Ca4Zr4O11 (Amm2)

Ca4Zr4O11 was modelled from Sr4Ti4O11 (P1) by replacing Ti by Zr, then replacing Sr by Ca.

How was it computed?
The geometry is from r2SCAN (VASP, 520 eV cutoff) under symmetry constraints. Values from the hybrid HSE06 (VASP) and PBEsol (VASP) follow a separate relaxation.

Computing times, on virtual CPUs of a shared AMD EPYC server
Method | k-points | One run
r2SCAN (VASP) | 5×5×4 | 4.9 min on 8 CPUs
PBEsol (VASP) | 5×5×4 | 3.9 min on 4 CPUs
HSE06 (VASP) | 2×2×2 | 11 min on 16 CPUs
One run is the wall time to compute the 19-atom cell from scratch, at fixed geometry with those k-points, plus any analysis of its bands, orbitals and charges, which differs between methods. Semilocal runs correct the energies, forces and stresses of HSE06 (VASP) for a coarse k-mesh, and a single run's time leaves them out.

A machine-learned potential finds that this structure, once disturbed, distorts and gains at least 30 meV per atom. The HSE06 k-mesh is coarse, which can put its gap about 0.1 eV off.

Where are the atoms?
data_Ca4Zr4O11
_symmetry_space_group_name_H-M 'Amm2'
_symmetry_Int_Tables_number 38
_cell_length_a 8.159
_cell_length_b 8.08
_cell_length_c 8.071
_cell_angle_alpha 90
_cell_angle_beta 90
_cell_angle_gamma 90
loop_
_atom_site_label
_atom_site_fract_x
_atom_site_fract_y
_atom_site_fract_z
O1 0.2486 0.2234 0.2567
O2 0 0.319 0.496
O3 0.5 0.3223 0.0101
O4 0.5 0 0.1972
O5 0 0 0.6526
O6 0.5 0 0.8389
Zr1 0.5 0.2556 0.2587
Zr2 0 0.2598 0.2499
Ca1 0.2449 0 0.04
Ca2 0.2577 0 0.4757

What does the calculation predict?
Method | Band gap (eV) | Formation energy (eV/atom) | Volume per atom (Å³) | Harmonic-mean electron mass (m_e)
r2SCAN | 0.46 | −3.403 | 14.00 | 0.764
HSE06 | 1.06 | −3.245 | 13.94 | n/a
PBEsol | 0.04 | −3.197 | 13.80 | n/a

In r2SCAN the gap is indirect; the valence edge is mainly Zr d, O p and Ca d; the conduction edge is mainly Zr d.

What is known of its stability?
At 0 K, the machine-learned potential MACE-MPA-0 finds it unstable, with imaginary vibration in a supercell of 76 atoms (down to 89i cm⁻¹).